Relaxed structures: CaY2O4

In CaY2O4, one Y atom in 8 was replaced by V or Bi. All runs used one cell of 28 atoms, in which the atoms and the lattice relaxed.

CaY2O4 (Cmcm), relaxed in HSE06:
{"group": "Cmcm", "cell": {"a": 3.296, "b": 10.975, "c": 10.883}, "sites": [["Ca", "4c", 0, 0.1114, 0.75], ["O", "4a", 0, 0, 0], ["O", "4c", 0, 0.4666, 0.75], ["O", "8f", 0, 0.2668, 0.1126], ["Y", "8f", 0, 0.3676, 0.5743]]}

V substituting for Y in CaY2O4 (Cmcm), 1 in 8, spin-polarized, relaxed in HSE06:
28
Lattice="-1.6182 5.4151 -0.0289 6.5313 0.0176 -0.007 -3.2542 0.0519 -10.7691" pbc="T T T"
O 0.011 0.097 -10.701
O -4.818 5.42 -10.747
V -3.23 4.007 -10.035
Y 0.032 4.054 -9.961
O 1.738 2.637 -9.563
O -1.78 2.713 -9.589
O -3.249 4.969 -8.322
Ca 3.282 1.299 -8.242
O 0.044 5.113 -8.076
Ca 0.006 1.185 -8.047
O -1.609 2.505 -6.654
O 1.625 2.535 -6.634
Y 3.265 3.997 -6.318
Y 0.011 4.006 -6.199
O -0.022 0.048 -5.49
O 1.667 5.426 -5.415
Y -1.631 1.437 -4.587
Y 1.648 1.47 -4.599
O 3.275 2.944 -4.223
O 0.002 2.929 -4.146
O 1.625 0.406 -2.685
O 4.924 0.402 -2.67
Ca 1.658 4.225 -2.677
Ca -1.601 4.205 -2.644
O 3.273 2.898 -1.21
O 0 3.02 -1.109
Y 4.92 1.477 -0.757
Y 1.638 1.405 -0.739

V substituting for Y in CaY2O4 (Cmcm), 1 in 8, spin-polarized, relaxed in PBEsol:
28
Lattice="-1.6116 5.3884 -0.0257 6.4982 0.0155 -0.0069 -3.2377 0.0466 -10.6923" pbc="T T T"
O -4.797 5.374 -10.678
O 0.016 0.083 -10.614
V -3.207 3.981 -9.966
Y 0.039 4.028 -9.888
O 1.746 2.616 -9.48
O -1.783 2.693 -9.506
O -3.237 4.953 -8.274
Ca 3.263 1.298 -8.167
Ca 0.008 1.182 -7.994
O 0.043 5.096 -8.015
O -1.606 2.49 -6.619
O 1.612 2.517 -6.598
Y 3.243 3.98 -6.277
Y 0.005 3.984 -6.153
O -0.027 0.052 -5.46
O 1.654 5.402 -5.383
Y 1.635 1.461 -4.563
Y -1.628 1.43 -4.549
O 3.253 2.935 -4.185
O -0.001 2.917 -4.104
O 1.617 0.389 -2.664
O 4.894 0.383 -2.65
Ca -1.598 4.178 -2.615
Ca 1.645 4.19 -2.646
O 3.261 2.881 -1.208
O 0.008 3.009 -1.112
Y 1.635 1.381 -0.725
Y 4.905 1.461 -0.746

V substituting for Y in CaY2O4 (Cmcm), 1 in 8, spin-polarized, relaxed in r2SCAN:
28
Lattice="-1.6193 5.4217 -0.0278 6.535 0.0173 -0.0057 -3.2581 0.0493 -10.7696" pbc="T T T"
O -4.823 5.416 -10.752
O 0.01 0.093 -10.694
V -3.23 4.011 -10.034
Y 0.034 4.058 -9.959
O -1.788 2.709 -9.579
O 1.733 2.625 -9.55
O -3.254 4.981 -8.326
Ca 3.28 1.307 -8.225
Ca 0.006 1.198 -8.064
O 0.04 5.124 -8.074
O -1.611 2.502 -6.663
O 1.626 2.532 -6.641
Y 3.267 4.006 -6.319
Y 0.009 4.01 -6.199
O -0.023 0.046 -5.485
O 1.667 5.435 -5.42
Y -1.634 1.438 -4.583
Y 1.647 1.47 -4.597
O 3.275 2.955 -4.214
O 0.001 2.937 -4.137
O 1.627 0.398 -2.685
O 4.923 0.394 -2.668
Ca 1.658 4.218 -2.671
Ca -1.605 4.203 -2.644
O 3.276 2.906 -1.217
O 0.004 3.028 -1.115
Y 4.926 1.475 -0.755
Y 1.639 1.401 -0.738

Bi substituting for Y in CaY2O4 (Cmcm), 1 in 8, relaxed in HSE06:
28
Lattice="-1.649 5.5078 0.004 6.6219 0.0078 -0.0261 -3.268 0.0011 -10.9303" pbc="T T T"
Y 0.054 4.088 -10.172
Bi -3.255 3.997 -10.067
O -1.538 2.495 -9.683
O 1.689 2.551 -9.71
Ca 0.027 1.257 -8.192
O 0.011 5.136 -8.221
Ca 3.317 1.212 -8.13
O -3.275 5.175 -8.111
O -1.658 2.592 -6.691
O 1.665 2.583 -6.695
Y 0.006 4.064 -6.287
Y 3.316 4.057 -6.251
O 3.308 0.044 -5.54
O -1.629 5.503 -5.43
Y -1.64 1.466 -4.671
Y 1.669 1.474 -4.642
O 0.008 2.94 -4.264
O 3.333 2.943 -4.244
O 4.98 0.378 -2.8
Ca -1.628 4.307 -2.794
O 1.68 0.364 -2.741
Ca 1.69 4.282 -2.648
O 0.044 2.903 -1.295
O 3.295 2.947 -1.243
Y 4.98 1.485 -0.9
Y 1.674 1.411 -0.804
O 3.418 0.027 -0.128
O 6.557 0.048 -0.067

Bi substituting for Y in CaY2O4 (Cmcm), 1 in 8, relaxed in PBEsol:
28
Lattice="-1.646 5.4875 0.005 6.5918 0.0024 -0.0179 -3.2665 -0.0023 -10.8546" pbc="T T T"
Y 0.033 4.053 -10.087
Bi -3.259 3.996 -9.996
O -1.54 2.466 -9.601
O 1.63 2.502 -9.624
O 0.006 5.123 -8.159
Ca 3.298 1.217 -8.091
Ca 0.03 1.257 -8.123
O -3.267 5.179 -8.052
O -1.652 2.583 -6.651
O 1.658 2.569 -6.653
Y 0.005 4.049 -6.238
Y 3.299 4.037 -6.2
O 3.293 0.034 -5.482
O -1.627 5.483 -5.391
Y -1.636 1.46 -4.635
Y 1.659 1.464 -4.606
O 0.005 2.929 -4.219
O 3.314 2.93 -4.196
O 4.953 0.357 -2.767
Ca -1.634 4.283 -2.769
O 1.665 0.347 -2.719
Ca 1.669 4.262 -2.643
O 0.032 2.891 -1.305
O 3.276 2.933 -1.241
Y 4.947 1.474 -0.88
Y 1.657 1.411 -0.802
O 3.381 0.007 -0.123
O 6.527 0.046 -0.051

Bi substituting for Y in CaY2O4 (Cmcm), 1 in 8, relaxed in r2SCAN:
28
Lattice="-1.6531 5.5163 0.0044 6.6253 0.0039 -0.0215 -3.2773 -0.0001 -10.9279" pbc="T T T"
Y 0.044 4.081 -10.16
Bi -3.265 4.008 -10.058
O -1.542 2.48 -9.671
O 1.667 2.526 -9.695
Ca 0.028 1.266 -8.177
O 0.009 5.148 -8.219
Ca 3.316 1.228 -8.134
O -3.285 5.196 -8.11
O -1.664 2.596 -6.696
O 1.663 2.584 -6.698
Y 0.001 4.074 -6.285
Y 3.313 4.066 -6.246
O 3.307 0.044 -5.531
O 0.016 0.006 -5.446
Y -1.646 1.472 -4.665
Y 1.664 1.475 -4.638
O 0.003 2.953 -4.251
O 3.328 2.954 -4.229
O 4.98 0.367 -2.793
Ca -1.638 4.301 -2.772
O 1.676 0.355 -2.741
Ca 1.682 4.279 -2.657
O 0.04 2.908 -1.306
O 3.301 2.95 -1.249
Y 4.98 1.479 -0.892
Y 1.674 1.411 -0.807
O 3.41 0.011 -0.127
O 6.566 0.035 -0.07
